Relaxed structures from a DFT study of Bi on Hf's site in HfO2 (P42/nmc)

They can include metastable forms and reference structures, such as a clean host or a free molecule. Learned potentials proposed many of the starting structures, and made any amorphous part.

A periodic cell (BiHf19O40, charge +1), relaxed in r2SCAN:
60
Lattice="3.5764 7.1528 -5.2019 3.5764 7.1528 5.2019 7.1528 -3.5764 -5.2019" pbc="T T T"
O 9.839 2.703 -8.085
O 8.031 4.468 -7.526
Hf 6.24 4.472 -6.515
Hf 9.78 4.455 -6.471
O 6.257 2.7 -5.477
O 9.84 2.662 -5.476
O 6.259 6.248 -5.501
O 9.83 6.254 -5.468
O 13.409 9.853 -5.482
O 8.013 0.902 -4.933
O 4.441 4.464 -4.942
O 8.082 4.46 -4.934
O 8.042 8.042 -4.909
O 11.648 8.039 -4.925
Hf 8.036 -0.884 -3.921
Hf 4.484 2.693 -3.889
Hf 8.05 2.682 -3.901
Hf 4.46 6.245 -3.929
Hf 8.061 6.244 -3.918
Hf 11.615 6.266 -3.877
Hf 8.06 9.844 -3.929
Hf 11.624 9.831 -3.907
O 6.268 -0.921 -2.865
O 9.83 2.649 -2.873
O 2.687 2.674 -2.897
O 6.268 2.717 -2.874
O 6.259 6.231 -2.915
O 9.832 6.284 -2.864
O 9.832 9.813 -2.883
O 6.26 9.859 -2.915
O 4.484 0.891 -2.305
O 8.033 0.895 -2.332
O 4.474 4.463 -2.339
O 8.068 4.47 -2.33
O 4.453 8.042 -2.335
O 8.071 8.045 -2.336
O 11.644 8.05 -2.325
O 8.048 11.631 -2.339
Hf 2.686 0.893 -1.303
Hf 6.26 0.869 -1.292
Hf 6.274 4.41 -1.336
Hf 2.706 4.467 -1.315
Hf 9.84 4.492 -1.291
Bi 6.263 8.046 -1.301
Hf 9.894 8.059 -1.268
Hf 6.249 11.68 -1.334
O 2.684 2.692 -0.299
O 6.268 2.66 -0.281
O 6.263 6.235 -0.271
O 9.844 6.26 -0.266
O 6.261 9.854 -0.27
O 0.9 0.895 0.294
O 4.503 4.472 0.26
O 8.026 4.473 0.279
O 4.45 8.044 0.31
O 8.074 8.045 0.311
Hf 4.461 6.242 1.314
Hf 8.062 6.246 1.323
O 6.259 6.265 2.304
O 4.464 8.048 2.898

A periodic cell (BiHf19O40, charge -1), relaxed in r2SCAN:
60
Lattice="3.5764 7.1528 -5.2019 3.5764 7.1528 5.2019 7.1528 -3.5764 -5.2019" pbc="T T T"
O 9.806 2.505 -8.107
O 8.126 4.532 -7.524
Hf 6.305 4.48 -6.472
Hf 9.823 4.479 -6.433
O 6.357 2.667 -5.515
O 9.743 2.693 -5.513
O 6.341 6.287 -5.485
O 9.763 6.285 -5.521
O 13.471 9.759 -5.484
O 8.05 8.096 -4.966
O 8.066 0.877 -4.897
O 4.663 4.461 -4.883
O 8.033 4.483 -4.898
O 11.447 8.073 -4.898
Hf 8.058 6.311 -3.951
Hf 8.041 -0.952 -3.95
Hf 4.42 2.688 -3.859
Hf 8.051 2.679 -3.901
Hf 4.433 6.238 -3.918
Hf 11.606 6.294 -3.884
Hf 11.625 9.833 -3.904
Hf 8.088 9.85 -3.919
O 6.271 -0.692 -2.93
O 6.244 2.662 -2.909
O 9.855 2.7 -2.908
O 9.825 6.062 -2.925
O 6.256 6.167 -2.916
O 6.266 9.924 -2.915
O 9.869 10.012 -2.906
O 2.635 2.684 -2.84
O 8.247 8.048 -2.472
O 4.272 8.051 -2.473
O 4.439 0.973 -2.322
O 8.065 0.995 -2.287
O 4.444 4.398 -2.288
O 8.033 4.369 -2.289
O 11.55 7.984 -2.321
O 8.08 11.696 -2.288
Hf 6.245 4.455 -1.369
Hf 6.277 11.634 -1.37
Hf 2.684 0.891 -1.302
Hf 6.249 0.933 -1.338
Hf 9.849 4.426 -1.337
Hf 2.641 4.456 -1.268
Bi 6.259 8.046 -1.305
Hf 9.85 8.031 -1.233
O 2.606 2.648 -0.283
O 6.205 2.755 -0.283
O 9.914 6.226 -0.319
O 6.26 6.059 -0.133
O 6.262 10.03 -0.133
O 0.897 0.839 0.234
O 8.226 4.44 0.302
O 4.281 4.476 0.319
O 4.38 8.05 0.308
O 8.141 8.039 0.309
Hf 4.526 6.247 1.343
Hf 8.067 6.218 1.316
O 6.31 6.257 2.361
O 4.505 7.973 2.877

A periodic cell (BiHf19O40, atomic moments summing to 0.9 μB), relaxed in r2SCAN:
60
Lattice="3.5764 7.1528 -5.2019 3.5764 7.1528 5.2019 7.1528 -3.5764 -5.2019" pbc="T T T"
O 9.822 2.61 -8.093
O 8.076 4.503 -7.525
Hf 6.274 4.474 -6.492
Hf 9.804 4.469 -6.455
O 6.316 2.682 -5.497
O 9.784 2.677 -5.496
O 6.3 6.267 -5.495
O 9.803 6.272 -5.491
O 13.444 9.808 -5.483
O 8.041 0.886 -4.916
O 4.548 4.458 -4.92
O 8.058 4.474 -4.916
O 8.048 8.066 -4.934
O 11.552 8.057 -4.914
Hf 8.043 -0.915 -3.934
Hf 4.455 2.685 -3.874
Hf 8.048 2.679 -3.902
Hf 4.451 6.237 -3.921
Hf 8.054 6.274 -3.934
Hf 11.607 6.276 -3.883
Hf 8.069 9.85 -3.922
Hf 11.625 9.832 -3.905
O 6.271 -0.814 -2.888
O 2.663 2.681 -2.873
O 6.253 2.69 -2.89
O 9.844 2.675 -2.889
O 6.259 6.182 -2.913
O 9.826 6.181 -2.887
O 6.261 9.911 -2.912
O 9.851 9.909 -2.892
O 4.369 8.044 -2.407
O 8.154 8.051 -2.406
O 4.462 0.93 -2.313
O 8.049 0.952 -2.309
O 4.457 4.438 -2.316
O 8.051 4.415 -2.309
O 11.599 8.016 -2.323
O 8.066 11.657 -2.317
Hf 6.259 4.434 -1.351
Hf 2.685 0.892 -1.302
Hf 6.256 0.904 -1.315
Hf 2.672 4.462 -1.291
Hf 9.843 4.457 -1.315
Bi 6.261 8.045 -1.306
Hf 9.871 8.042 -1.253
Hf 6.263 11.656 -1.35
O 2.648 2.67 -0.292
O 6.231 2.706 -0.281
O 9.872 6.24 -0.289
O 6.265 6.154 -0.2
O 6.258 9.936 -0.199
O 0.898 0.869 0.268
O 4.397 4.478 0.282
O 8.121 4.455 0.288
O 4.398 8.046 0.307
O 8.123 8.044 0.307
Hf 8.068 6.236 1.318
Hf 4.489 6.251 1.327
O 6.281 6.26 2.328
O 4.484 8.012 2.888

A periodic cell (BiHf47O96, charge +1), relaxed in r2SCAN:
144
Lattice="0 -7.1528 10.4038 7.1528 -10.7293 0 7.1528 10.7293 0" pbc="T T T"
O 4.475 -6.266 0.285
O 8.048 -6.247 0.276
O 4.472 -2.696 0.275
O 8.044 -2.678 0.29
O 11.627 -2.678 0.29
O 0.893 0.895 0.294
O 4.472 0.893 0.294
O 8.041 0.893 0.288
O 11.63 0.893 0.288
O 4.471 4.483 0.276
O 8.044 4.464 0.285
O 8.046 8.033 0.275
Hf 8.035 -8.027 1.273
Hf 4.477 -4.48 1.292
Hf 8.041 -4.463 1.292
Hf 11.63 -4.463 1.294
Hf 0.882 -0.913 1.272
Hf 4.484 -0.914 1.274
Hf 8.048 -0.895 1.298
Hf 11.623 -0.894 1.298
Hf 4.483 2.702 1.271
Hf 8.049 2.68 1.297
Hf 11.623 2.68 1.297
Hf 8.042 6.25 1.294
O 6.259 -8.064 2.312
O 9.836 -8.026 2.284
O 2.683 -4.465 2.311
O 6.259 -4.472 2.311
O 9.835 -4.477 2.311
O 2.683 -0.916 2.283
O 6.259 -0.878 2.313
O 9.836 -0.898 2.312
O 13.413 -0.879 2.313
O 6.258 2.666 2.312
O 9.836 2.686 2.312
O 6.259 6.258 2.31
O 8.022 -9.837 2.874
O 4.472 -6.264 2.886
O 8.039 -6.255 2.881
O 0.888 -2.689 2.879
O 4.48 -2.688 2.879
O 8.046 -2.679 2.888
O 11.626 -2.679 2.888
O 4.497 0.893 2.874
O 8.06 0.894 2.887
O 11.611 0.893 2.887
O 4.478 4.474 2.881
O 8.046 4.465 2.886
Hf 6.204 -9.837 3.936
Hf 2.683 -6.279 3.899
Hf 6.256 -6.258 3.902
Hf 9.834 -6.196 3.866
Hf 2.685 -2.746 3.864
Hf 6.262 -2.685 3.901
Hf 9.836 -2.664 3.898
Hf 13.412 -2.687 3.9
Bi 2.683 0.894 3.902
Hf 6.315 0.896 3.936
Hf 9.835 0.894 3.901
Hf 6.261 4.474 3.901
O 6.26 -11.633 4.922
O 6.259 -8.041 4.921
O 9.839 -8.018 4.928
O 2.684 -4.492 4.907
O 6.259 -4.471 4.914
O 9.835 -4.45 4.91
O 13.413 -4.471 4.915
O 2.681 -0.924 4.926
O 6.26 -0.901 4.921
O 9.835 -0.886 4.921
O 6.259 2.692 4.922
O 9.836 2.672 4.919
O 4.486 -9.837 5.486
O 8.03 -9.835 5.517
O 4.472 -6.262 5.491
O 8.063 -6.256 5.492
O 11.608 -6.255 5.491
O 0.91 -2.687 5.486
O 4.456 -2.685 5.487
O 8.046 -2.68 5.491
O 11.623 -2.68 5.49
O 4.49 0.894 5.517
O 8.033 0.894 5.486
O 8.048 4.467 5.491
Hf 8.03 -11.641 6.525
Hf 4.467 -8.043 6.508
Hf 8.029 -8.032 6.53
Hf 11.642 -8.031 6.528
Hf 0.894 -4.475 6.504
Hf 4.472 -4.475 6.503
Hf 8.047 -4.466 6.505
Hf 11.625 -4.465 6.506
Hf 4.489 -0.911 6.528
Hf 8.052 -0.9 6.507
Hf 11.619 -0.9 6.508
Hf 8.052 2.687 6.509
O 6.248 -11.626 7.526
O 9.835 -11.628 7.507
O 2.683 -8.045 7.511
O 6.248 -8.045 7.526
O 9.836 -8.043 7.508
O 2.683 -4.464 7.507
O 6.26 -4.472 7.515
O 9.835 -4.479 7.513
O 13.412 -4.471 7.515
O 6.271 -0.897 7.526
O 9.835 -0.897 7.516
O 6.27 2.685 7.526
O 8.043 -13.404 8.086
O 4.468 -9.837 8.085
O 8.044 -9.835 8.101
O 0.897 -6.256 8.094
O 4.469 -6.257 8.094
O 8.044 -6.267 8.095
O 11.628 -6.267 8.094
O 4.476 -2.674 8.087
O 8.051 -2.686 8.09
O 11.62 -2.686 8.09
O 4.474 0.893 8.102
O 8.051 0.892 8.085
Hf 6.255 -13.41 9.101
Hf 2.683 -9.845 9.099
Hf 6.253 -9.839 9.105
Hf 9.836 -9.831 9.106
Hf 2.683 -6.259 9.101
Hf 6.254 -6.259 9.106
Hf 9.836 -6.258 9.103
Hf 13.416 -6.258 9.106
Hf 2.682 -2.676 9.096
Hf 6.264 -2.681 9.101
Hf 9.836 -2.688 9.104
Hf 6.266 0.891 9.105
O 6.269 -15.197 10.115
O 6.258 -11.625 10.118
O 9.836 -11.617 10.11
O 2.682 -8.053 10.102
O 6.248 -8.05 10.118
O 9.836 -8.044 10.114
O 13.424 -8.049 10.118
O 2.684 -4.466 10.1
O 6.249 -4.469 10.115
O 9.836 -4.474 10.116
O 6.261 -0.896 10.118
O 9.835 -0.904 10.115

A periodic cell (BiHf47O96, charge -1), relaxed in r2SCAN:
144
Lattice="0 -7.1528 10.4038 7.1528 -10.7293 0 7.1528 10.7293 0" pbc="T T T"
O 0.912 0.892 0.22
O 4.454 0.895 0.22
O 4.469 -6.256 0.281
O 8.034 -6.257 0.292
O 4.479 -2.684 0.284
O 8.054 -2.684 0.303
O 11.615 -2.684 0.304
O 8.051 0.894 0.298
O 11.619 0.895 0.298
O 4.48 4.471 0.293
O 8.046 4.475 0.281
O 8.041 8.049 0.284
Hf 8.015 -8.067 1.278
Hf 4.472 -4.467 1.304
Hf 8.054 -4.474 1.32
Hf 11.619 -4.473 1.32
Hf 0.861 -0.879 1.278
Hf 4.503 -0.878 1.275
Hf 8.065 -0.9 1.307
Hf 11.605 -0.899 1.306
Hf 4.503 2.664 1.281
Hf 8.058 2.695 1.293
Hf 11.612 2.694 1.296
Hf 8.043 6.263 1.303
O 9.835 -7.965 2.268
O 6.229 -7.917 2.287
O 6.258 -4.47 2.303
O 9.837 -4.498 2.328
O 2.68 -4.439 2.294
O 2.682 -0.973 2.263
O 6.287 -1.019 2.291
O 13.382 -1.012 2.291
O 9.836 -0.879 2.338
O 9.834 2.669 2.312
O 6.288 2.803 2.288
O 6.259 6.26 2.303
O 7.855 -9.831 2.732
O 4.661 0.892 2.732
O 4.437 -6.211 2.887
O 8.046 -6.227 2.911
O 0.89 -2.702 2.901
O 4.472 -2.713 2.902
O 8.081 -2.728 2.909
O 11.592 -2.728 2.908
O 8.036 0.89 2.883
O 11.635 0.898 2.884
O 4.474 4.492 2.909
O 8.078 4.517 2.885
Hf 6.221 -9.837 3.931
Hf 6.247 -6.258 3.893
Hf 9.836 -6.252 3.87
Hf 2.681 -6.231 3.915
Hf 2.682 -2.688 3.859
Hf 6.264 -2.683 3.897
Hf 9.836 -2.714 3.937
Hf 13.405 -2.682 3.899
Bi 2.683 0.894 3.894
Hf 6.297 0.89 3.93
Hf 9.835 0.888 3.909
Hf 6.272 4.47 3.896
O 6.167 -11.618 4.9
O 6.175 -8.052 4.895
O 6.258 -4.471 4.9
O 9.84 -4.522 4.941
O 13.412 -4.471 4.899
O 2.677 -4.422 4.916
O 6.342 -0.892 4.901
O 9.837 -0.91 4.91
O 6.352 2.674 4.894
O 9.834 2.697 4.89
O 9.837 -7.882 5.084
O 2.68 -1.063 5.079
O 4.413 -9.835 5.497
O 7.937 -9.836 5.53
O 7.921 -6.266 5.516
O 11.756 -6.267 5.518
O 4.441 -6.237 5.478
O 0.762 -2.674 5.512
O 4.594 -2.675 5.51
O 8.079 -2.706 5.506
O 11.598 -2.706 5.506
O 4.58 0.894 5.53
O 8.106 0.89 5.497
O 8.072 4.493 5.479
Hf 8.065 -11.638 6.537
Hf 4.469 -8.031 6.482
Hf 8.066 -8.033 6.535
Hf 11.601 -8.034 6.538
Hf 0.883 -4.458 6.491
Hf 4.481 -4.458 6.491
Hf 8.04 -4.488 6.506
Hf 11.629 -4.489 6.505
Hf 4.453 -0.91 6.534
Hf 8.052 -0.906 6.496
Hf 11.621 -0.904 6.495
Hf 8.048 2.696 6.481
O 6.248 -11.629 7.516
O 2.683 -8.038 7.493
O 6.249 -8.041 7.509
O 2.682 -4.451 7.494
O 6.257 -4.471 7.521
O 9.836 -4.488 7.518
O 13.412 -4.473 7.521
O 6.267 -0.898 7.515
O 9.836 -0.91 7.512
O 6.27 2.689 7.511
O 9.835 -11.583 7.588
O 9.833 -8.082 7.592
O 8.054 -13.391 8.1
O 4.467 -9.837 8.086
O 8.038 -9.839 8.122
O 0.894 -6.255 8.055
O 4.47 -6.254 8.054
O 8.053 -6.276 8.104
O 11.615 -6.28 8.104
O 4.463 -2.663 8.099
O 8.045 -2.688 8.097
O 11.626 -2.689 8.098
O 4.478 0.9 8.123
O 8.052 0.893 8.086
Hf 6.258 -13.406 9.108
Hf 2.683 -9.833 9.097
Hf 6.244 -9.838 9.104
Hf 9.834 -9.843 9.13
Hf 2.681 -6.258 9.076
Hf 6.241 -6.262 9.084
Hf 9.834 -6.264 9.131
Hf 13.428 -6.263 9.083
Hf 2.683 -2.678 9.127
Hf 6.26 -2.675 9.106
Hf 9.836 -2.675 9.095
Hf 6.273 0.892 9.102
O 6.265 -15.21 10.107
O 6.257 -11.622 10.111
O 2.69 -8.046 10.082
O 6.252 -8.039 10.108
O 13.417 -8.04 10.11
O 2.677 -4.471 10.091
O 6.254 -4.479 10.107
O 9.833 -4.465 10.115
O 6.259 -0.891 10.111
O 9.836 -0.891 10.106
O 9.833 -11.632 10.156
O 9.836 -8.047 10.155

A periodic cell (BiHf47O96, atomic moments summing to 0.9 μB), relaxed in r2SCAN:
144
Lattice="0 -7.1528 10.4038 7.1528 -10.7293 0 7.1528 10.7293 0" pbc="T T T"
O 4.474 -6.261 0.282
O 8.039 -6.251 0.284
O 4.476 -2.691 0.278
O 8.045 -2.682 0.302
O 11.624 -2.682 0.302
O 0.903 0.895 0.258
O 4.463 0.893 0.258
O 8.042 0.893 0.295
O 11.628 0.893 0.295
O 4.477 4.477 0.284
O 8.043 4.469 0.281
O 8.043 8.04 0.279
Hf 8.026 -8.042 1.276
Hf 4.475 -4.473 1.298
Hf 8.048 -4.47 1.308
Hf 11.624 -4.47 1.309
Hf 0.873 -0.897 1.275
Hf 4.494 -0.901 1.274
Hf 8.057 -0.899 1.304
Hf 11.613 -0.898 1.305
Hf 4.492 2.685 1.276
Hf 8.053 2.688 1.295
Hf 11.617 2.688 1.296
Hf 8.041 6.257 1.298
O 6.243 -7.994 2.301
O 9.835 -7.982 2.268
O 6.258 -4.472 2.307
O 9.835 -4.495 2.324
O 2.681 -4.446 2.302
O 2.684 -0.958 2.265
O 6.275 -0.948 2.305
O 9.835 -0.897 2.332
O 13.396 -0.944 2.303
O 6.275 2.734 2.301
O 9.835 2.685 2.313
O 6.259 6.258 2.306
O 7.939 -9.836 2.801
O 4.579 0.893 2.801
O 4.456 -6.234 2.883
O 8.04 -6.242 2.898
O 0.887 -2.697 2.89
O 4.478 -2.701 2.89
O 8.062 -2.709 2.901
O 11.608 -2.708 2.9
O 8.051 0.893 2.888
O 11.619 0.895 2.888
O 4.478 4.485 2.898
O 8.062 4.494 2.882
Hf 6.213 -9.836 3.936
Hf 2.682 -6.26 3.903
Hf 6.249 -6.255 3.897
Hf 9.836 -6.222 3.871
Hf 2.682 -2.718 3.861
Hf 6.262 -2.686 3.9
Hf 9.835 -2.684 3.92
Hf 13.408 -2.686 3.898
Bi 2.683 0.895 3.895
Hf 6.304 0.892 3.937
Hf 9.835 0.89 3.906
Hf 6.268 4.474 3.896
O 6.216 -11.629 4.911
O 6.218 -8.041 4.908
O 2.681 -4.46 4.905
O 6.258 -4.471 4.911
O 9.836 -4.483 4.925
O 13.412 -4.471 4.91
O 6.299 -0.901 4.912
O 9.836 -0.893 4.92
O 6.302 2.688 4.907
O 9.834 2.681 4.903
O 9.839 -7.952 5.008
O 2.68 -0.991 5.003
O 4.462 -9.835 5.489
O 7.964 -9.835 5.532
O 4.453 -6.251 5.482
O 7.997 -6.258 5.506
O 11.678 -6.258 5.505
O 0.84 -2.683 5.496
O 4.521 -2.683 5.497
O 8.064 -2.691 5.501
O 11.607 -2.691 5.5
O 4.554 0.894 5.533
O 8.055 0.892 5.489
O 8.062 4.478 5.481
Hf 8.04 -11.639 6.53
Hf 4.469 -8.037 6.494
Hf 8.045 -8.033 6.533
Hf 11.628 -8.033 6.533
Hf 0.889 -4.47 6.496
Hf 4.476 -4.47 6.495
Hf 8.044 -4.474 6.507
Hf 11.626 -4.473 6.507
Hf 4.474 -0.91 6.53
Hf 8.051 -0.901 6.503
Hf 11.62 -0.899 6.502
Hf 8.049 2.692 6.493
O 6.245 -11.63 7.523
O 9.834 -11.606 7.544
O 9.836 -8.061 7.549
O 2.683 -8.042 7.497
O 6.247 -8.04 7.519
O 2.682 -4.454 7.495
O 6.258 -4.471 7.518
O 9.835 -4.488 7.517
O 13.412 -4.472 7.518
O 6.27 -0.9 7.523
O 9.835 -0.901 7.515
O 6.273 2.69 7.52
O 8.047 -13.394 8.092
O 4.466 -9.837 8.084
O 8.041 -9.837 8.119
O 0.897 -6.253 8.071
O 4.467 -6.254 8.071
O 8.046 -6.275 8.102
O 11.624 -6.277 8.102
O 4.47 -2.665 8.092
O 8.049 -2.688 8.094
O 11.621 -2.69 8.094
O 4.478 0.895 8.12
O 8.052 0.893 8.084
Hf 6.256 -13.407 9.104
Hf 2.682 -9.841 9.098
Hf 6.246 -9.839 9.106
Hf 9.835 -9.838 9.118
Hf 2.682 -6.258 9.089
Hf 6.245 -6.261 9.096
Hf 9.835 -6.264 9.116
Hf 13.425 -6.261 9.096
Hf 2.682 -2.674 9.108
Hf 6.261 -2.678 9.103
Hf 9.835 -2.684 9.101
Hf 6.272 0.89 9.106
O 6.271 -15.203 10.111
O 6.255 -11.624 10.117
O 9.834 -11.623 10.136
O 2.685 -8.049 10.086
O 6.245 -8.046 10.114
O 9.835 -8.047 10.138
O 13.426 -8.046 10.115
O 2.681 -4.468 10.089
O 6.248 -4.473 10.111
O 9.835 -4.472 10.116
O 6.262 -0.894 10.117
O 9.834 -0.899 10.11

A periodic cell (BiHf19O40, charge +1), relaxed in HSE06:
60
Lattice="3.5764 7.1528 -5.2019 3.5764 7.1528 5.2019 7.1528 -3.5764 -5.2019" pbc="T T T"
O 9.847 2.725 -8.068
O 8.028 4.459 -7.542
Hf 6.24 4.464 -6.525
Hf 9.791 4.456 -6.47
O 6.261 2.703 -5.456
O 9.836 2.658 -5.456
O 6.254 6.238 -5.491
O 13.401 9.856 -5.466
O 9.829 6.259 -5.444
O 8.012 0.902 -4.953
O 4.421 4.453 -4.967
O 8.085 4.46 -4.954
O 8.035 8.045 -4.914
O 11.669 8.033 -4.941
Hf 8.046 -0.878 -3.92
Hf 4.491 2.685 -3.887
Hf 8.05 2.681 -3.902
Hf 4.466 6.231 -3.932
Hf 8.053 6.238 -3.92
Hf 11.599 6.263 -3.873
Hf 11.624 9.832 -3.905
Hf 8.056 9.86 -3.934
O 9.83 2.646 -2.853
O 2.685 2.668 -2.892
O 6.269 2.718 -2.854
O 6.259 6.206 -2.911
O 9.825 9.79 -2.866
O 6.262 9.884 -2.91
O 6.279 -0.943 -2.84
O 9.82 6.308 -2.839
O 8.028 0.896 -2.351
O 4.471 4.461 -2.362
O 8.072 4.466 -2.35
O 8.052 11.631 -2.362
O 4.492 0.886 -2.315
O 4.49 8.041 -2.32
O 8.032 8.047 -2.319
O 11.648 8.057 -2.341
Hf 2.686 0.893 -1.303
Hf 6.266 0.87 -1.283
Hf 6.273 4.421 -1.337
Hf 2.706 4.473 -1.323
Hf 9.833 4.49 -1.282
Bi 6.259 8.044 -1.301
Hf 9.886 8.058 -1.269
Hf 6.25 11.67 -1.336
O 2.691 2.699 -0.289
O 6.275 2.658 -0.265
O 6.263 6.273 -0.286
O 6.259 9.816 -0.285
O 9.846 6.255 -0.243
O 4.523 4.485 0.235
O 0.908 0.893 0.287
O 8.004 4.481 0.262
O 4.423 8.046 0.306
O 8.098 8.044 0.305
Hf 4.455 6.252 1.314
Hf 8.076 6.25 1.329
O 6.26 6.272 2.31
O 4.455 8.054 2.887

A periodic cell (BiHf19O40, charge -1), relaxed in HSE06:
60
Lattice="3.5764 7.1528 -5.2019 3.5764 7.1528 5.2019 7.1528 -3.5764 -5.2019" pbc="T T T"
O 9.806 2.513 -8.088
O 8.126 4.529 -7.541
Hf 6.304 4.479 -6.471
Hf 9.828 4.479 -6.437
O 6.355 2.666 -5.499
O 9.744 2.694 -5.497
O 6.339 6.289 -5.465
O 9.769 6.284 -5.5
O 13.468 9.757 -5.465
O 8.052 8.097 -4.982
O 8.064 0.875 -4.916
O 4.657 4.46 -4.905
O 8.035 4.484 -4.917
O 11.455 8.073 -4.917
Hf 8.041 -0.952 -3.948
Hf 4.42 2.688 -3.861
Hf 8.049 2.679 -3.901
Hf 4.435 6.237 -3.914
Hf 8.056 6.311 -3.948
Hf 11.606 6.292 -3.888
Hf 11.625 9.833 -3.904
Hf 8.086 9.851 -3.914
O 6.271 -0.701 -2.907
O 6.242 2.665 -2.889
O 9.856 2.699 -2.889
O 9.825 6.069 -2.903
O 6.257 6.17 -2.893
O 6.264 9.922 -2.892
O 9.869 10.005 -2.888
O 2.635 2.686 -2.825
O 4.289 8.048 -2.482
O 8.233 8.048 -2.482
O 4.438 0.97 -2.343
O 8.067 0.993 -2.304
O 4.445 4.404 -2.309
O 8.033 4.371 -2.306
O 11.55 7.987 -2.339
O 8.078 11.689 -2.308
Hf 6.247 4.459 -1.367
Hf 6.276 11.629 -1.366
Hf 2.684 0.891 -1.303
Hf 6.25 0.933 -1.339
Hf 9.848 4.427 -1.338
Hf 2.642 4.457 -1.268
Bi 6.261 8.046 -1.307
Hf 9.847 8.033 -1.237
O 2.609 2.647 -0.262
O 6.207 2.755 -0.264
O 9.907 6.228 -0.298
O 6.262 6.076 -0.124
O 6.26 10.014 -0.124
O 0.895 0.839 0.219
O 8.218 4.44 0.283
O 4.288 4.476 0.297
O 4.386 8.049 0.286
O 8.136 8.04 0.286
Hf 4.525 6.247 1.341
Hf 8.068 6.22 1.313
O 6.31 6.256 2.377
O 4.507 7.974 2.857

A periodic cell (BiHf19O40, net moment 1 μB), relaxed in HSE06:
60
Lattice="3.5764 7.1528 -5.2019 3.5764 7.1528 5.2019 7.1528 -3.5764 -5.2019" pbc="T T T"
O 9.828 2.625 -8.078
O 8.076 4.494 -7.544
Hf 6.273 4.469 -6.498
Hf 9.813 4.471 -6.461
O 6.313 2.681 -5.48
O 9.787 2.679 -5.48
O 6.296 6.264 -5.48
O 9.804 6.271 -5.473
O 13.443 9.807 -5.47
O 8.041 0.885 -4.939
O 4.539 4.455 -4.943
O 8.059 4.474 -4.94
O 8.049 8.066 -4.949
O 11.568 8.057 -4.935
Hf 8.049 -0.912 -3.932
Hf 4.461 2.683 -3.877
Hf 8.052 2.678 -3.906
Hf 4.455 6.235 -3.925
Hf 8.053 6.27 -3.932
Hf 11.608 6.277 -3.885
Hf 11.627 9.835 -3.904
Hf 8.068 9.854 -3.925
O 6.276 -0.832 -2.868
O 2.666 2.677 -2.862
O 6.258 2.694 -2.873
O 9.844 2.673 -2.873
O 6.259 6.177 -2.902
O 9.828 6.197 -2.867
O 6.266 9.917 -2.902
O 9.85 9.89 -2.877
O 4.403 8.043 -2.405
O 8.123 8.048 -2.405
O 4.469 0.928 -2.33
O 8.05 0.944 -2.331
O 4.459 4.435 -2.337
O 8.055 4.423 -2.333
O 11.604 8.019 -2.341
O 8.069 11.661 -2.337
Hf 6.263 4.442 -1.354
Hf 6.266 11.646 -1.354
Hf 2.687 0.891 -1.306
Hf 6.263 0.901 -1.312
Hf 2.678 4.466 -1.296
Hf 9.842 4.458 -1.313
Bi 6.264 8.048 -1.307
Hf 9.866 8.042 -1.26
O 2.656 2.671 -0.278
O 6.235 2.706 -0.268
O 9.874 6.24 -0.271
O 6.265 6.184 -0.204
O 6.259 9.906 -0.203
O 0.901 0.871 0.253
O 4.408 4.482 0.259
O 8.107 4.457 0.265
O 4.394 8.047 0.292
O 8.13 8.042 0.293
Hf 8.075 6.237 1.316
Hf 4.491 6.253 1.328
O 6.287 6.264 2.339
O 4.483 8.014 2.87

A periodic cell (BiHf19O40, charge +1), relaxed in DD-RSH-CAM:
60
Lattice="3.5764 7.1528 -5.2019 3.5764 7.1528 5.2019 7.1528 -3.5764 -5.2019" pbc="T T T"
O 9.848 2.725 -8.074
O 8.03 4.459 -7.537
Hf 6.242 4.463 -6.528
Hf 9.792 4.456 -6.469
O 6.262 2.703 -5.461
O 9.835 2.658 -5.461
O 6.253 6.237 -5.498
O 13.401 9.855 -5.472
O 9.828 6.258 -5.448
O 4.421 4.451 -4.964
O 8.01 0.901 -4.949
O 8.087 4.46 -4.95
O 8.035 8.045 -4.907
O 11.67 8.032 -4.936
Hf 8.047 -0.878 -3.921
Hf 4.491 2.684 -3.887
Hf 8.05 2.681 -3.902
Hf 4.466 6.229 -3.934
Hf 8.053 6.238 -3.921
Hf 11.596 6.263 -3.872
Hf 11.624 9.832 -3.905
Hf 8.056 9.862 -3.936
O 9.83 2.644 -2.857
O 2.684 2.668 -2.899
O 6.269 2.72 -2.858
O 6.26 6.203 -2.919
O 9.824 9.791 -2.871
O 6.263 9.886 -2.918
O 6.28 -0.943 -2.843
O 9.818 6.308 -2.842
O 4.471 4.46 -2.359
O 8.052 11.632 -2.359
O 4.493 0.885 -2.309
O 8.028 0.898 -2.347
O 8.072 4.465 -2.346
O 4.497 8.041 -2.309
O 8.024 8.047 -2.307
O 11.647 8.057 -2.335
Hf 2.686 0.892 -1.302
Hf 6.267 0.87 -1.28
Hf 6.272 4.422 -1.337
Hf 2.706 4.475 -1.325
Hf 9.832 4.49 -1.28
Bi 6.258 8.043 -1.3
Hf 9.885 8.058 -1.268
Hf 6.25 11.669 -1.337
O 2.691 2.7 -0.295
O 6.275 2.659 -0.271
O 6.263 6.28 -0.297
O 6.259 9.809 -0.297
O 9.846 6.256 -0.246
O 4.523 4.486 0.238
O 0.909 0.892 0.294
O 8.005 4.481 0.267
O 4.42 8.047 0.315
O 8.102 8.043 0.313
Hf 8.077 6.25 1.331
Hf 4.455 6.253 1.314
O 6.26 6.272 2.303
O 4.454 8.054 2.893
